Relaxed structures: Ni6AuCu2Sn3

One point defect at a time was put into Ni6AuCu2Sn3: Ni vacancy (8-fold site); Sn-on-Cu antisite; H interstitial. The perfect cell has 24 atoms. Its lattice was held, and the atoms relaxed.

Ni6AuCu2Sn3 (I4/mmm), relaxed in r2SCAN:
{"group": "I4/mmm", "cell": {"a": 4.195, "c": 18.345}, "sites": [["Au", "2a", 0, 0, 0], ["Cu", "4e", 0, 0, 0.3313], ["Ni", "4d", 0, 0.5, 0.25], ["Ni", "8g", 0, 0.5, 0.0902], ["Sn", "2b", 0, 0, 0.5], ["Sn", "4e", 0, 0, 0.1703]]}

Ni6AuCu2Sn3 (I4/mmm), relaxed in PBEsol:
{"group": "I4/mmm", "cell": {"a": 4.149, "c": 18.532}, "sites": [["Au", "2a", 0, 0, 0], ["Cu", "4e", 0, 0, 0.3311], ["Ni", "4d", 0, 0.5, 0.25], ["Ni", "8g", 0, 0.5, 0.09], ["Sn", "2b", 0, 0, 0.5], ["Sn", "4e", 0, 0, 0.1701]]}

Ni6AuCu2Sn3 (I4/mmm), relaxed in r2SCAN+rVV10:
{"group": "I4/mmm", "cell": {"a": 4.178, "c": 18.264}, "sites": [["Au", "2a", 0, 0, 0], ["Cu", "4e", 0, 0, 0.3313], ["Ni", "4d", 0, 0.5, 0.25], ["Ni", "8g", 0, 0.5, 0.0902], ["Sn", "2b", 0, 0, 0.5], ["Sn", "4e", 0, 0, 0.1702]]}

A neutral Ni vacancy (8-fold site) in Ni6AuCu2Sn3 (I4/mmm), 24-atom cell, relaxed in r2SCAN:
{"group": "C222", "cell": {"a": 5.932, "b": 18.345, "c": 5.932}, "sites": [["Au", "4k", 0.25, 0.25, 0.7392], ["Cu", "8l", 0.2465, 0.0801, 0.2434], ["Ni", "2b", 0, 0.5, 0], ["Ni", "2c", 0, 0.5, 0.5], ["Ni", "2d", 0, 0, 0.5], ["Ni", "4g", 0, 0.1656, 0], ["Ni", "4g", 0, 0.3392, 0], ["Ni", "4h", 0, 0.1551, 0.5], ["Ni", "4h", 0, 0.346, 0.5], ["Sn", "4k", 0.25, 0.25, 0.2569], ["Sn", "8l", 0.2381, 0.0766, 0.7648]]}

A neutral Ni vacancy (8-fold site) in Ni6AuCu2Sn3 (I4/mmm), 24-atom cell, relaxed in PBEsol:
{"group": "C222", "cell": {"a": 5.868, "b": 18.532, "c": 5.868}, "sites": [["Au", "4k", 0.25, 0.25, 0.7391], ["Cu", "8l", 0.2464, 0.0796, 0.2432], ["Ni", "2b", 0, 0.5, 0], ["Ni", "2c", 0, 0.5, 0.5], ["Ni", "2d", 0, 0, 0.5], ["Ni", "4g", 0, 0.1657, 0], ["Ni", "4g", 0, 0.339, 0], ["Ni", "4h", 0, 0.1551, 0.5], ["Ni", "4h", 0, 0.3464, 0.5], ["Sn", "4k", 0.25, 0.25, 0.2572], ["Sn", "8l", 0.2369, 0.0764, 0.7663]]}

A neutral Ni vacancy (8-fold site) in Ni6AuCu2Sn3 (I4/mmm), 24-atom cell, relaxed in r2SCAN+rVV10:
{"group": "C222", "cell": {"a": 5.909, "b": 18.264, "c": 5.909}, "sites": [["Au", "4k", 0.25, 0.25, 0.7389], ["Cu", "8l", 0.2463, 0.08, 0.2432], ["Ni", "2b", 0, 0.5, 0], ["Ni", "2c", 0, 0.5, 0.5], ["Ni", "2d", 0, 0, 0.5], ["Ni", "4g", 0, 0.1658, 0], ["Ni", "4g", 0, 0.3391, 0], ["Ni", "4h", 0, 0.1552, 0.5], ["Ni", "4h", 0, 0.3462, 0.5], ["Sn", "4k", 0.25, 0.25, 0.2572], ["Sn", "8l", 0.2375, 0.0765, 0.7654]]}

A neutral Sn-on-Cu antisite in Ni6AuCu2Sn3 (I4/mmm), 24-atom cell, relaxed in r2SCAN:
24
Lattice="-4.1948 4.1948 0 -4.1948 -4.1948 0 -2.0974 -2.0974 9.1724" pbc="T T T"
Au -4.195 -4.195 0.031
Sn -6.292 -2.097 0.106
Sn -2.097 -2.097 0.087
Ni -4.176 -2.042 1.658
Ni -6.237 0.019 1.658
Ni -2.153 -0.019 1.658
Ni -4.214 2.042 1.658
Sn -4.195 -4.195 2.988
Cu -6.292 -2.097 3.061
Cu -2.097 -2.097 3.124
Sn -4.195 0 3.154
Ni -6.245 -4.161 4.553
Ni -8.356 -2.05 4.553
Ni -4.228 -2.144 4.553
Ni -6.339 -0.034 4.553
Sn -2.097 -2.097 5.994
Cu -4.195 0 5.99
Sn -6.292 -2.097 6.081
Sn -4.195 -4.195 6.165
Ni -6.388 -4.232 7.537
Ni -8.427 -2.193 7.537
Ni -4.157 -2.002 7.537
Ni -6.196 0.037 7.537
Au -6.292 -2.097 9.123

A neutral Sn-on-Cu antisite in Ni6AuCu2Sn3 (I4/mmm), 24-atom cell, relaxed in PBEsol:
24
Lattice="-4.1491 4.1491 0 -4.1491 -4.1491 0 -2.0745 -2.0745 9.2662" pbc="T T T"
Au -4.149 -4.149 0.053
Sn -6.224 -2.075 0.133
Sn -2.075 -2.075 0.056
Ni -4.105 -2.01 1.669
Ni -6.159 0.044 1.669
Ni -2.139 -0.044 1.669
Ni -4.193 2.01 1.669
Sn -4.149 -4.149 3.01
Cu -6.224 -2.075 3.061
Cu -2.075 -2.075 3.184
Sn -4.149 0 3.194
Ni -6.171 -4.088 4.595
Ni -4.21 -2.127 4.595
Ni -8.237 -2.022 4.595
Ni -6.276 -0.061 4.595
Sn -2.075 -2.075 6.026
Cu -4.149 0 6.039
Sn -4.149 -4.149 6.23
Sn -6.224 -2.075 6.179
Ni -6.329 -4.207 7.626
Ni -8.356 -2.18 7.626
Ni -4.092 -1.969 7.626
Ni -6.118 0.058 7.626
Au -6.224 -2.075 9.204

A neutral Sn-on-Cu antisite in Ni6AuCu2Sn3 (I4/mmm), 24-atom cell, relaxed in r2SCAN+rVV10:
24
Lattice="-4.1785 4.1785 0 -4.1785 -4.1785 0 -2.0892 -2.0892 9.132" pbc="T T T"
Au -4.178 -4.178 0.031
Sn -6.268 -2.089 0.107
Sn -2.089 -2.089 0.081
Ni -4.157 -2.036 1.65
Ni -6.215 0.021 1.65
Ni -2.142 -0.021 1.65
Ni -4.2 2.036 1.65
Sn -4.178 -4.178 2.977
Cu -6.268 -2.089 3.046
Cu -2.089 -2.089 3.11
Sn -4.178 0 3.137
Ni -6.224 -4.146 4.532
Ni -4.211 -2.133 4.532
Ni -8.324 -2.046 4.532
Ni -6.311 -0.033 4.532
Sn -2.089 -2.089 5.97
Cu -4.178 0 5.966
Sn -4.178 -4.178 6.136
Sn -6.268 -2.089 6.054
Ni -6.363 -4.214 7.507
Ni -8.393 -2.184 7.507
Ni -4.143 -1.994 7.507
Ni -6.173 0.036 7.507
Au -6.268 -2.089 9.085

A neutral H interstitial in Ni6AuCu2Sn3 (I4/mmm), 24-atom cell, relaxed in r2SCAN:
25
Lattice="-4.1948 4.1948 0 -4.1948 -4.1948 0 -2.0974 -2.0974 9.1724" pbc="T T T"
Sn -6.23 -2.159 0.009
Au -8.326 -0.064 0.031
Au -4.154 -0.041 0.125
Sn -6.269 2.074 0.283
Ni -6.273 -0.132 1.714
Ni -4.063 2.078 1.714
Ni -4.245 -2.2 1.77
Ni -1.995 0.05 1.77
Sn -4.161 -0.034 3.139
Cu -6.217 2.022 3.114
Cu -6.259 -2.13 3.242
Sn -8.302 -0.088 3.243
Ni -4.077 -2.109 4.585
Ni -2.086 -0.118 4.585
Ni -6.178 -0.017 4.7
Ni -4.178 1.983 4.7
Sn -6.175 -2.214 6.044
Cu -8.382 -0.007 6.012
Cu -4.095 -0.1 6.191
Sn -6.271 2.076 6.17
H -7.704 -0.685 7.382
Ni -8.295 -2.152 7.534
Ni -6.238 -0.095 7.534
Ni -6.164 -4.2 7.652
Ni -4.189 -2.226 7.652

A neutral H interstitial in Ni6AuCu2Sn3 (I4/mmm), 24-atom cell, relaxed in PBEsol:
25
Lattice="-4.1491 4.1491 0 -4.1491 -4.1491 0 -2.0745 -2.0745 9.2662" pbc="T T T"
Au -8.231 -0.067 0.025
Au -4.11 -0.039 0.124
Sn -6.189 2.04 0.344
Ni -6.212 -0.178 1.721
Ni -3.971 2.063 1.721
Ni -4.223 -2.188 1.78
Ni -1.961 0.074 1.78
Sn -4.117 -0.032 3.141
Cu -6.141 1.992 3.128
Cu -6.188 -2.111 3.307
Sn -8.205 -0.093 3.289
Ni -4.02 -2.068 4.624
Ni -2.081 -0.129 4.624
Ni -6.083 -0.005 4.755
Ni -4.144 1.934 4.755
Cu -8.284 -0.015 6.027
Sn -6.108 -2.19 6.103
Sn -6.205 2.056 6.246
Cu -4.042 -0.108 6.284
H -7.739 -0.559 7.5
Ni -8.195 -2.098 7.608
Ni -6.2 -0.103 7.608
Ni -6.045 -4.155 7.741
Ni -4.143 -2.253 7.741
Sn -4.081 -0.068 9.221

A neutral H interstitial in Ni6AuCu2Sn3 (I4/mmm), 24-atom cell, relaxed in r2SCAN+rVV10:
25
Lattice="-4.1785 4.1785 0 -4.1785 -4.1785 0 -2.0892 -2.0892 9.132" pbc="T T T"
Sn -6.205 -2.152 0.01
Au -8.295 -0.062 0.033
Au -4.137 -0.041 0.123
Sn -6.242 2.064 0.278
Ni -6.248 -0.131 1.706
Ni -4.047 2.07 1.706
Ni -4.225 -2.19 1.76
Ni -1.988 0.047 1.76
Sn -4.145 -0.033 3.124
Cu -6.193 2.015 3.1
Cu -6.234 -2.123 3.226
Sn -8.27 -0.086 3.228
Ni -4.064 -2.1 4.567
Ni -2.078 -0.115 4.567
Ni -6.154 -0.018 4.678
Ni -4.161 1.976 4.678
Sn -6.154 -2.203 6.02
Cu -8.349 -0.008 5.985
Sn -6.246 2.068 6.141
Cu -4.079 -0.099 6.164
H -7.675 -0.682 7.353
Ni -8.267 -2.146 7.505
Ni -6.211 -0.09 7.505
Ni -6.138 -4.185 7.617
Ni -4.172 -2.218 7.617
